Relaxed structures: UPdSn

The crystal structure of UPdSn was changed from P63/mmc to P63mc or P-3m1. The composition was held, and the atoms and the lattice relaxed within each structure's symmetry.

UPdSn (P63/mmc), spin-polarized, relaxed in optB86b-vdW (VASP):
{"group": "P6_3/mmc", "cell": {"a": 4.943, "c": 5.75}, "sites": [["Pd", "2d", "1/3", "2/3", 0.75], ["Sn", "2c", "1/3", "2/3", 0.25], ["U", "2a", 0, 0, 0]]}

UPdSn (P63/mmc), spin-polarized, relaxed in HSE06 (our DFT code):
{"group": "P6_3/mmc", "cell": {"a": 4.964, "c": 5.828}, "sites": [["Pd", "2d", "1/3", "2/3", 0.75], ["Sn", "2c", "1/3", "2/3", 0.25], ["U", "2a", 0, 0, 0]]}

UPdSn (P6/mmm), relaxed in optB86b-vdW (VASP):
{"group": "P6/mmm", "cell": {"a": 5.01, "c": 5.64}, "sites": [["Pd", "2c", "1/3", "2/3", 0], ["Sn", "2d", "1/3", "2/3", 0.5], ["U", "2e", 0, 0, 0.2123]]}

UPdSn (P6/mmm), relaxed in r2SCAN (VASP):
{"group": "P6/mmm", "cell": {"a": 5.034, "c": 5.617}, "sites": [["Pd", "2c", "1/3", "2/3", 0], ["Sn", "2d", "1/3", "2/3", 0.5], ["U", "2e", 0, 0, 0.211]]}

UPdSn (P6/mmm), relaxed in HSE06 (our DFT code):
{"group": "P6/mmm", "cell": {"a": 5.051, "c": 5.485}, "sites": [["Pd", "2c", "1/3", "2/3", 0], ["Sn", "2d", "1/3", "2/3", 0.5], ["U", "2e", 0, 0, 0.2136]]}
